Relaxed structures: Fe2RuNi2Cu

In Fe2RuNi2Cu, the Fe atoms lie in (100) planes, which were taken in a repeating sequence of three. The spins within a plane were started parallel, and those of the three planes either along one axis (parallel or up-up-down), or as a flat spiral that turns by 120° from each plane to the next. The other atoms began with no moment. Indices refer to the conventional cell of the ordered crystal (C2). All orders share one cell of 18 atoms and one k-mesh, with the lattice and the atoms held as they relaxed with parallel spins. The moments' sizes were free. In “120° spiral” their directions were free too, and the other orders were computed with collinear spins.

Fe2RuNi2Cu (C2), spins parallel, relaxed in PBEsol (our DFT code):
{"group": "C2", "cell": {"a": 4.346, "b": 7.528, "c": 4.367, "beta": 109.51}, "sites": [["Cu", "2b", 0, 0.5038, 0.5], ["Fe", "2a", 0, 0.669, 0], ["Fe", "2b", 0, 0.1662, 0.5], ["Ni", "2a", 0, 0.9978, 0], ["Ni", "2b", 0, 0.8345, 0.5], ["Ru", "2a", 0, 0.3287, 0]]}

Fe2RuNi2Cu (C2), spins parallel, relaxed in LDA (VASP):
{"group": "C2", "cell": {"a": 4.302, "b": 7.424, "c": 4.311, "beta": 109.47}, "sites": [["Cu", "2b", 0, 0.5052, 0.5], ["Fe", "2a", 0, 0.6674, 0], ["Fe", "2b", 0, 0.1684, 0.5], ["Ni", "2a", 0, 0.9972, 0], ["Ni", "2b", 0, 0.8348, 0.5], ["Ru", "2a", 0, 0.327, 0]]}

Fe2RuNi2Cu (C2), spins parallel, relaxed in r2SCAN (VASP) (doubtful):
{"group": "C2", "cell": {"a": 4.328, "b": 7.728, "c": 4.352, "beta": 103.48}, "sites": [["Cu", "2b", 0, 0.5016, 0.5], ["Fe", "2a", 0, 0.6705, 0], ["Fe", "2b", 0, 0.1638, 0.5], ["Ni", "2a", 0, 0.0006, 0], ["Ni", "2b", 0, 0.8312, 0.5], ["Ru", "2a", 0, 0.3323, 0]]}

Fe2RuNi2Cu (C2), spins parallel, relaxed in vdW-DF2 (SIESTA) (doubtful):
{"group": "C2", "cell": {"a": 4.515, "b": 7.914, "c": 4.557, "beta": 107.86}, "sites": [["Cu", "2b", 0, 0.5033, 0.5], ["Fe", "2a", 0, 0.6697, 0], ["Fe", "2b", 0, 0.1643, 0.5], ["Ni", "2a", 0, 0.9982, 0], ["Ni", "2b", 0, 0.835, 0.5], ["Ru", "2a", 0, 0.3295, 0]]}
